Relaxed structures: CdHgSe2

Biaxial strain was applied to CdHgSe2 in the (11-20) plane. Positive strain is tensile. The atoms and the rest of the lattice relaxed, so that the only stress is the imposed one.

CdHgSe2 (P3m1), -1.5% biaxial strain in the (11-20) plane, relaxed in PBEsol (VASP):
{"group": "Cm", "cell": {"a": 7.386, "b": 4.407, "c": 6.956, "beta": 90.0}, "sites": [["Cd", "2a", 0.1691, 0.5, 0.9969], ["Hg", "2a", 0.4977, 0.5, 0.499], ["Se", "2a", 0.0072, 0, 0.8801], ["Se", "2a", 0.1594, 0.5, 0.3757]]}

CdHgSe2 (P3m1), -3% biaxial strain in the (11-20) plane, relaxed in PBEsol (VASP):
{"group": "Cm", "cell": {"a": 7.274, "b": 4.489, "c": 6.85, "beta": 90.0}, "sites": [["Cd", "2a", 0.1752, 0.5, 0.9951], ["Hg", "2a", 0.4914, 0.5, 0.4974], ["Se", "2a", 0.0184, 0, 0.882], ["Se", "2a", 0.1485, 0.5, 0.3772]]}

CdHgSe2 (P3m1), -4.5% biaxial strain in the (11-20) plane, relaxed in PBEsol (VASP):
{"group": "Cm", "cell": {"a": 7.161, "b": 4.574, "c": 6.744, "beta": 90.0}, "sites": [["Cd", "2a", 0.1862, 0.5, 0.9939], ["Hg", "2a", 0.4798, 0.5, 0.4969], ["Se", "2a", 0.0348, 0, 0.8831], ["Se", "2a", 0.1326, 0.5, 0.3779]]}

CdHgSe2 (P3m1), -4.5% biaxial strain in the (11-20) plane, other dimensions held, relaxed in PBEsol (VASP):
{"group": "Cm", "cell": {"a": 7.161, "b": 4.329, "c": 6.744, "beta": 90.0}, "sites": [["Cd", "2a", 0.2005, 0.5, 0.9982], ["Hg", "2a", 0.4646, 0.5, 0.5026], ["Se", "2a", 0.0397, 0, 0.8781], ["Se", "2a", 0.1285, 0.5, 0.3728]]}
